Relaxed structures: PtNi6

In PtNi6, the spins of the Ni atoms were started parallel, alternating in sign from one plane of Ni to the next, or absent. Indices refer to the conventional cell of the ordered crystal (C2/m). On the cubic axes of the simpler crystal in which Ni and Pt aren't told apart, (010) is of the type {110}. The atoms, the lattice and the sizes of the moments relaxed in each state.

PtNi6 (C2/m), spins ferromagnetic, relaxed in PBEsol (VASP):
{"group": "C2/m", "cell": {"a": 10.736, "b": 2.554, "c": 6.112, "beta": 111.16}, "sites": [["Ni", "4i", 0.0722, 0, 0.7045], ["Ni", "4i", 0.1457, 0.5, 0.4331], ["Ni", "4i", 0.2206, 0, 0.1475], ["Pt", "2b", 0, 0.5, 0]]}

PtNi6 (C2/m), spins alternating (010) planes, relaxed in PBEsol (VASP):
{"group": "C2/m", "cell": {"a": 10.641, "b": 2.561, "c": 6.092, "beta": 110.71}, "sites": [["Ni", "4i", 0.0727, 0, 0.7047], ["Ni", "4i", 0.1451, 0.5, 0.4322], ["Ni", "4i", 0.2207, 0, 0.148], ["Pt", "2b", 0, 0.5, 0]]}

PtNi6 (C2/m), no spin, relaxed in PBEsol (VASP):
{"group": "C2/m", "cell": {"a": 10.626, "b": 2.564, "c": 6.091, "beta": 110.66}, "sites": [["Ni", "4i", 0.0727, 0, 0.7047], ["Ni", "4i", 0.1451, 0.5, 0.432], ["Ni", "4i", 0.2208, 0, 0.1481], ["Pt", "2b", 0, 0.5, 0]]}
